Relaxed structures: MgC2

In MgC2, one Mg atom in 8 was replaced by Sn, Te or Ba. All runs used one cell of 24 atoms, in which the atoms and the lattice relaxed.

Sn substituting for Mg in MgC2 (P42/mnm), 1 in 8, relaxed in HSE06 (VASP):
{"group": "Fmmm", "cell": {"a": 10.153, "b": 11.086, "c": 11.626}, "sites": [["C", "8i", 0, 0, 0.2145], ["C", "8i", 0, 0, 0.3211], ["C", "16k", 0.25, 0.1938, 0.25], ["C", "16m", 0, 0.2499, 0.054], ["C", "16o", 0.2382, 0.0562, 0.5], ["Mg", "4b", 0, 0, 0.5], ["Mg", "8c", 0, 0.25, 0.25], ["Mg", "8d", 0.25, 0, 0.25], ["Mg", "8e", 0.25, 0.25, 0], ["Sn", "4a", 0, 0, 0]]}

Sn substituting for Mg in MgC2 (P42/mnm), 1 in 8, relaxed in PBEsol (VASP):
{"group": "Fmmm", "cell": {"a": 10.057, "b": 11.081, "c": 11.589}, "sites": [["C", "8i", 0, 0, 0.2132], ["C", "8i", 0, 0, 0.3211], ["C", "16k", 0.25, 0.1933, 0.25], ["C", "16m", 0, 0.2494, 0.0546], ["C", "16o", 0.2381, 0.0567, 0.5], ["Mg", "4b", 0, 0, 0.5], ["Mg", "8c", 0, 0.25, 0.25], ["Mg", "8d", 0.25, 0, 0.25], ["Mg", "8e", 0.25, 0.25, 0], ["Sn", "4a", 0, 0, 0]]}

Sn substituting for Mg in MgC2 (P42/mnm), 1 in 8, relaxed in r2SCAN (VASP):
{"group": "Fmmm", "cell": {"a": 10.111, "b": 11.107, "c": 11.639}, "sites": [["C", "8i", 0, 0, 0.2144], ["C", "8i", 0, 0, 0.3211], ["C", "16k", 0.25, 0.1938, 0.25], ["C", "16m", 0, 0.2498, 0.0541], ["C", "16o", 0.2376, 0.0562, 0.5], ["Mg", "4b", 0, 0, 0.5], ["Mg", "8c", 0, 0.25, 0.25], ["Mg", "8d", 0.25, 0, 0.25], ["Mg", "8e", 0.25, 0.25, 0], ["Sn", "4a", 0, 0, 0]]}

Te substituting for Mg in MgC2 (P42/mnm), 1 in 8, relaxed in HSE06 (VASP):
{"group": "Fmmm", "cell": {"a": 9.899, "b": 11.303, "c": 11.378}, "sites": [["C", "8h", 0, 0.1877, 0.5], ["C", "8h", 0, 0.2026, 0], ["C", "16j", 0.25, 0.25, 0.1951], ["C", "16m", 0, 0.0552, 0.2783], ["C", "16n", 0.2437, 0, 0.0556], ["Mg", "4b", 0, 0, 0.5], ["Mg", "8c", 0, 0.25, 0.25], ["Mg", "8d", 0.25, 0, 0.25], ["Mg", "8e", 0.25, 0.25, 0], ["Te", "4a", 0, 0, 0]]}

Te substituting for Mg in MgC2 (P42/mnm), 1 in 8, relaxed in PBEsol (VASP):
{"group": "Fmmm", "cell": {"a": 9.822, "b": 11.288, "c": 11.349}, "sites": [["C", "8h", 0, 0.1869, 0.5], ["C", "8h", 0, 0.2022, 0], ["C", "16j", 0.25, 0.25, 0.1945], ["C", "16m", 0, 0.0557, 0.2784], ["C", "16n", 0.244, 0, 0.0563], ["Mg", "4b", 0, 0, 0.5], ["Mg", "8c", 0, 0.25, 0.25], ["Mg", "8d", 0.25, 0, 0.25], ["Mg", "8e", 0.25, 0.25, 0], ["Te", "4a", 0, 0, 0]]}

Te substituting for Mg in MgC2 (P42/mnm), 1 in 8, relaxed in r2SCAN (VASP):
{"group": "Fmmm", "cell": {"a": 9.874, "b": 11.325, "c": 11.402}, "sites": [["C", "8h", 0, 0.1874, 0.5], ["C", "8h", 0, 0.2028, 0], ["C", "16j", 0.25, 0.25, 0.1951], ["C", "16m", 0, 0.0552, 0.2783], ["C", "16n", 0.2447, 0, 0.0557], ["Mg", "4b", 0, 0, 0.5], ["Mg", "8c", 0, 0.25, 0.25], ["Mg", "8d", 0.25, 0, 0.25], ["Mg", "8e", 0.25, 0.25, 0], ["Te", "4a", 0, 0, 0]]}

Ba substituting for Mg in MgC2 (P42/mnm), 1 in 8, relaxed in HSE06 (VASP):
{"group": "Fmmm", "cell": {"a": 10.297, "b": 11.107, "c": 11.958}, "sites": [["Ba", "4a", 0, 0, 0], ["C", "8i", 0, 0, 0.2234], ["C", "8i", 0, 0, 0.3271], ["C", "16k", 0.25, 0.1939, 0.25], ["C", "16m", 0, 0.2434, 0.4475], ["C", "16o", 0.2334, 0.056, 0.5], ["Mg", "4b", 0, 0, 0.5], ["Mg", "8c", 0, 0.25, 0.25], ["Mg", "8d", 0.25, 0, 0.25], ["Mg", "8e", 0.25, 0.25, 0]]}

Ba substituting for Mg in MgC2 (P42/mnm), 1 in 8, relaxed in PBEsol (VASP):
{"group": "Fmmm", "cell": {"a": 10.199, "b": 11.098, "c": 11.92}, "sites": [["Ba", "4a", 0, 0, 0], ["C", "8i", 0, 0, 0.2225], ["C", "8i", 0, 0, 0.3273], ["C", "16k", 0.25, 0.1934, 0.25], ["C", "16m", 0, 0.2432, 0.4469], ["C", "16o", 0.2331, 0.0565, 0.5], ["Mg", "4b", 0, 0, 0.5], ["Mg", "8c", 0, 0.25, 0.25], ["Mg", "8d", 0.25, 0, 0.25], ["Mg", "8e", 0.25, 0.25, 0]]}

Ba substituting for Mg in MgC2 (P42/mnm), 1 in 8, relaxed in r2SCAN (VASP):
{"group": "Fmmm", "cell": {"a": 10.268, "b": 11.129, "c": 11.981}, "sites": [["Ba", "4a", 0, 0, 0], ["C", "8i", 0, 0, 0.2236], ["C", "8i", 0, 0, 0.3273], ["C", "16k", 0.25, 0.1939, 0.25], ["C", "16m", 0, 0.2433, 0.4475], ["C", "16o", 0.2327, 0.056, 0.5], ["Mg", "4b", 0, 0, 0.5], ["Mg", "8c", 0, 0.25, 0.25], ["Mg", "8d", 0.25, 0, 0.25], ["Mg", "8e", 0.25, 0.25, 0]]}
